Relaxed structures: SrPtSb

One point defect at a time was put into SrPtSb: Sb vacancy; H interstitial. The perfect cell has 24 atoms. Its lattice was held, and the atoms relaxed.

SrPtSb (P-6m2), relaxed in r2SCAN (our DFT code):
{"group": "P-6m2", "cell": {"a": 4.531, "c": 4.54}, "sites": [["Pt", "1d", "1/3", "2/3", 0.5], ["Sb", "1f", "2/3", "1/3", 0.5], ["Sr", "1a", 0, 0, 0]]}

SrPtSb (P-6m2), relaxed in optPBE-vdW (VASP):
{"group": "P-6m2", "cell": {"a": 4.604, "c": 4.481}, "sites": [["Pt", "1f", "2/3", "1/3", 0.5], ["Sb", "1d", "1/3", "2/3", 0.5], ["Sr", "1a", 0, 0, 0]]}

SrPtSb (P-6m2), relaxed in AM05 (SIESTA):
{"group": "P-6m2", "cell": {"a": 4.54, "c": 4.426}, "sites": [["Pt", "1d", "1/3", "2/3", 0.5], ["Sb", "1f", "2/3", "1/3", 0.5], ["Sr", "1a", 0, 0, 0]]}

A neutral Sb vacancy in SrPtSb (P-6m2), 24-atom cell, relaxed in r2SCAN (our DFT code):
{"group": "P-6m2", "cell": {"a": 9.062, "c": 9.081}, "sites": [["Pt", "1c", "1/3", "2/3", 0], ["Pt", "1d", "1/3", "2/3", 0.5], ["Pt", "3j", 0.335, 0.1675, 0], ["Pt", "3k", 0.3532, 0.1766, 0.5], ["Sb", "1a", 0, 0, 0], ["Sb", "3j", 0.0024, 0.5012, 0], ["Sb", "3k", 0.0076, 0.5038, 0.5], ["Sr", "2i", "2/3", "1/3", 0.2493], ["Sr", "6n", 0.1637, 0.3275, 0.2541]]}

A neutral Sb vacancy in SrPtSb (P-6m2), 24-atom cell, relaxed in PBEsol (our DFT code):
{"group": "P-6m2", "cell": {"a": 9.022, "c": 8.887}, "sites": [["Pt", "1c", "1/3", "2/3", 0], ["Pt", "1d", "1/3", "2/3", 0.5], ["Pt", "3j", 0.3352, 0.1676, 0], ["Pt", "3k", 0.351, 0.1755, 0.5], ["Sb", "1a", 0, 0, 0], ["Sb", "3j", 0.0028, 0.5014, 0], ["Sb", "3k", 0.007, 0.5035, 0.5], ["Sr", "2i", "2/3", "1/3", 0.2491], ["Sr", "6n", 0.1625, 0.3251, 0.2548]]}

A neutral Sb vacancy in SrPtSb (P-6m2), 24-atom cell, relaxed in optPBE-vdW (VASP):
{"group": "P-6m2", "cell": {"a": 9.208, "c": 8.963}, "sites": [["Pt", "1e", "2/3", "1/3", 0], ["Pt", "1f", "2/3", "1/3", 0.5], ["Pt", "3j", 0.168, 0.3361, 0], ["Pt", "3k", 0.1748, 0.3497, 0.5], ["Sb", "1a", 0, 0, 0], ["Sb", "3j", 0.5016, 0.0033, 0], ["Sb", "3k", 0.5035, 0.0071, 0.5], ["Sr", "2h", "1/3", "2/3", 0.2478], ["Sr", "6n", 0.3243, 0.1622, 0.254]]}

A neutral Sb vacancy in SrPtSb (P-6m2), 24-atom cell, relaxed in AM05 (SIESTA):
{"group": "P-6m2", "cell": {"a": 9.081, "c": 8.852}, "sites": [["Pt", "1c", "1/3", "2/3", 0], ["Pt", "1d", "1/3", "2/3", 0.5], ["Pt", "3j", 0.3515, 0.1757, 0], ["Pt", "3k", 0.3353, 0.1677, 0.5], ["Sb", "1b", 0, 0, 0.5], ["Sb", "3j", 0.0078, 0.5039, 0], ["Sb", "3k", 0.0026, 0.5013, 0.5], ["Sr", "2i", "2/3", "1/3", 0.2511], ["Sr", "6n", 0.1632, 0.3263, 0.2464]]}

A neutral H interstitial in SrPtSb (P-6m2), 24-atom cell, relaxed in r2SCAN (our DFT code):
{"group": "P-6m2", "cell": {"a": 9.062, "c": 9.081}, "sites": [["H", "1a", 0, 0, 0], ["Pt", "2g", 0, 0, 0.2025], ["Pt", "6n", 0.0005, 0.5003, 0.248], ["Sb", "2i", "2/3", "1/3", 0.2627], ["Sb", "6n", 0.1664, 0.3329, 0.2532], ["Sr", "1c", "1/3", "2/3", 0], ["Sr", "1d", "1/3", "2/3", 0.5], ["Sr", "3j", 0.3472, 0.1736, 0], ["Sr", "3k", 0.3296, 0.1648, 0.5]]}

A neutral H interstitial in SrPtSb (P-6m2), 24-atom cell, relaxed in PBEsol (our DFT code):
{"group": "P-6m2", "cell": {"a": 9.022, "c": 8.887}, "sites": [["H", "1a", 0, 0, 0], ["Pt", "2g", 0, 0, 0.2062], ["Pt", "6n", 0.0006, 0.5003, 0.2481], ["Sb", "2i", "2/3", "1/3", 0.265], ["Sb", "6n", 0.1665, 0.333, 0.2541], ["Sr", "1c", "1/3", "2/3", 0], ["Sr", "1d", "1/3", "2/3", 0.5], ["Sr", "3j", 0.3476, 0.1738, 0], ["Sr", "3k", 0.3278, 0.1639, 0.5]]}

A neutral H interstitial in SrPtSb (P-6m2), 24-atom cell, relaxed in optPBE-vdW (VASP):
{"group": "P-6m2", "cell": {"a": 9.208, "c": 8.963}, "sites": [["H", "1a", 0, 0, 0], ["Pt", "2g", 0, 0, 0.207], ["Pt", "6n", 0.5004, 0.0008, 0.2482], ["Sb", "2h", "1/3", "2/3", 0.2629], ["Sb", "6n", 0.3332, 0.1666, 0.254], ["Sr", "1e", "2/3", "1/3", 0], ["Sr", "1f", "2/3", "1/3", 0.5], ["Sr", "3j", 0.1735, 0.3469, 0], ["Sr", "3k", 0.1645, 0.329, 0.5]]}

A neutral H interstitial in SrPtSb (P-6m2), 24-atom cell, relaxed in AM05 (SIESTA):
{"group": "P-6m2", "cell": {"a": 9.081, "c": 8.852}, "sites": [["H", "1b", 0, 0, 0.5], ["Pt", "2g", 0, 0, 0.295], ["Pt", "6n", 0.0006, 0.5003, 0.2512], ["Sb", "2i", "2/3", "1/3", 0.2351], ["Sb", "6n", 0.1664, 0.3328, 0.2466], ["Sr", "1c", "1/3", "2/3", 0], ["Sr", "1d", "1/3", "2/3", 0.5], ["Sr", "3j", 0.3284, 0.1642, 0], ["Sr", "3k", 0.3486, 0.1743, 0.5]]}
